Relaxed structures: Fe3Ge

In Fe3Ge, one Fe atom in 24 was replaced by Cr, Cu or Ru. All runs used one cell of 32 atoms, in which the atoms and the lattice relaxed.

Cr substituting for Fe in Fe3Ge (Pm-3m), 1 in 24, spin-polarized, relaxed in r2SCAN:
{"group": "P4/mmm", "cell": {"a": 7.309, "c": 7.332}, "sites": [["Cr", "1a", 0, 0, 0], ["Fe", "1b", 0, 0, 0.5], ["Fe", "1c", 0.5, 0.5, 0], ["Fe", "1d", 0.5, 0.5, 0.5], ["Fe", "2e", 0, 0.5, 0.5], ["Fe", "2f", 0, 0.5, 0], ["Fe", "8s", 0, 0.2514, 0.2531], ["Fe", "8t", 0.2508, 0.5, 0.2492], ["Ge", "4j", 0.2469, 0.2469, 0], ["Ge", "4k", 0.251, 0.251, 0.5]]}

Cr substituting for Fe in Fe3Ge (Pm-3m), 1 in 24, spin-polarized, relaxed in PBEsol:
{"group": "P4/mmm", "cell": {"a": 7.162, "c": 7.225}, "sites": [["Cr", "1a", 0, 0, 0], ["Fe", "1b", 0, 0, 0.5], ["Fe", "1c", 0.5, 0.5, 0], ["Fe", "1d", 0.5, 0.5, 0.5], ["Fe", "2e", 0, 0.5, 0.5], ["Fe", "2f", 0, 0.5, 0], ["Fe", "8s", 0, 0.2514, 0.2525], ["Fe", "8t", 0.2503, 0.5, 0.25], ["Ge", "4j", 0.2488, 0.2488, 0], ["Ge", "4k", 0.2505, 0.2505, 0.5]]}

Cr substituting for Fe in Fe3Ge (Pm-3m), 1 in 24, spin-polarized, relaxed in r2SCAN+rVV10:
{"group": "P4/mmm", "cell": {"a": 7.28, "c": 7.31}, "sites": [["Cr", "1a", 0, 0, 0], ["Fe", "1b", 0, 0, 0.5], ["Fe", "1c", 0.5, 0.5, 0], ["Fe", "1d", 0.5, 0.5, 0.5], ["Fe", "2e", 0, 0.5, 0.5], ["Fe", "2f", 0, 0.5, 0], ["Fe", "8s", 0, 0.2514, 0.2531], ["Fe", "8t", 0.2508, 0.5, 0.2493], ["Ge", "4j", 0.247, 0.247, 0], ["Ge", "4k", 0.251, 0.251, 0.5]]}

Cu substituting for Fe in Fe3Ge (Pm-3m), 1 in 24, spin-polarized, relaxed in r2SCAN:
{"group": "P4/mmm", "cell": {"a": 7.309, "c": 7.387}, "sites": [["Cu", "1a", 0, 0, 0], ["Fe", "1b", 0, 0, 0.5], ["Fe", "1c", 0.5, 0.5, 0], ["Fe", "1d", 0.5, 0.5, 0.5], ["Fe", "2e", 0, 0.5, 0.5], ["Fe", "2f", 0, 0.5, 0], ["Fe", "8s", 0, 0.2501, 0.2503], ["Fe", "8t", 0.2499, 0.5, 0.2493], ["Ge", "4j", 0.2505, 0.2505, 0], ["Ge", "4k", 0.25, 0.25, 0.5]]}

Cu substituting for Fe in Fe3Ge (Pm-3m), 1 in 24, spin-polarized, relaxed in PBEsol:
{"group": "P4/mmm", "cell": {"a": 7.149, "c": 7.199}, "sites": [["Cu", "1a", 0, 0, 0], ["Fe", "1b", 0, 0, 0.5], ["Fe", "1c", 0.5, 0.5, 0], ["Fe", "1d", 0.5, 0.5, 0.5], ["Fe", "2e", 0, 0.5, 0.5], ["Fe", "2f", 0, 0.5, 0], ["Fe", "8s", 0, 0.2515, 0.2497], ["Fe", "8t", 0.25, 0.5, 0.2504], ["Ge", "4j", 0.2514, 0.2514, 0], ["Ge", "4k", 0.2492, 0.2492, 0.5]]}

Cu substituting for Fe in Fe3Ge (Pm-3m), 1 in 24, spin-polarized, relaxed in r2SCAN+rVV10:
{"group": "P4/mmm", "cell": {"a": 7.282, "c": 7.362}, "sites": [["Cu", "1a", 0, 0, 0], ["Fe", "1b", 0, 0, 0.5], ["Fe", "1c", 0.5, 0.5, 0], ["Fe", "1d", 0.5, 0.5, 0.5], ["Fe", "2e", 0, 0.5, 0.5], ["Fe", "2f", 0, 0.5, 0], ["Fe", "8s", 0, 0.2501, 0.2502], ["Fe", "8t", 0.2499, 0.5, 0.2494], ["Ge", "4j", 0.2505, 0.2505, 0], ["Ge", "4k", 0.25, 0.25, 0.5]]}

Ru substituting for Fe in Fe3Ge (Pm-3m), 1 in 24, spin-polarized, relaxed in r2SCAN:
{"group": "P4/mmm", "cell": {"a": 7.346, "c": 7.353}, "sites": [["Fe", "1b", 0, 0, 0.5], ["Fe", "1c", 0.5, 0.5, 0], ["Fe", "1d", 0.5, 0.5, 0.5], ["Fe", "2e", 0, 0.5, 0.5], ["Fe", "2f", 0, 0.5, 0], ["Fe", "8s", 0, 0.2535, 0.2551], ["Fe", "8t", 0.251, 0.5, 0.2483], ["Ge", "4j", 0.2493, 0.2493, 0], ["Ge", "4k", 0.252, 0.252, 0.5], ["Ru", "1a", 0, 0, 0]]}

Ru substituting for Fe in Fe3Ge (Pm-3m), 1 in 24, spin-polarized, relaxed in PBEsol:
{"group": "P4/mmm", "cell": {"a": 7.155, "c": 7.278}, "sites": [["Fe", "1b", 0, 0, 0.5], ["Fe", "1c", 0.5, 0.5, 0], ["Fe", "1d", 0.5, 0.5, 0.5], ["Fe", "2e", 0, 0.5, 0.5], ["Fe", "2f", 0, 0.5, 0], ["Fe", "8s", 0, 0.2543, 0.2557], ["Fe", "8t", 0.2507, 0.5, 0.2494], ["Ge", "4j", 0.2503, 0.2503, 0], ["Ge", "4k", 0.2517, 0.2517, 0.5], ["Ru", "1a", 0, 0, 0]]}

Ru substituting for Fe in Fe3Ge (Pm-3m), 1 in 24, spin-polarized, relaxed in r2SCAN+rVV10:
{"group": "P4/mmm", "cell": {"a": 7.316, "c": 7.329}, "sites": [["Fe", "1b", 0, 0, 0.5], ["Fe", "1c", 0.5, 0.5, 0], ["Fe", "1d", 0.5, 0.5, 0.5], ["Fe", "2e", 0, 0.5, 0.5], ["Fe", "2f", 0, 0.5, 0], ["Fe", "8s", 0, 0.2536, 0.2552], ["Fe", "8t", 0.2511, 0.5, 0.2483], ["Ge", "4j", 0.2493, 0.2493, 0], ["Ge", "4k", 0.252, 0.252, 0.5], ["Ru", "1a", 0, 0, 0]]}
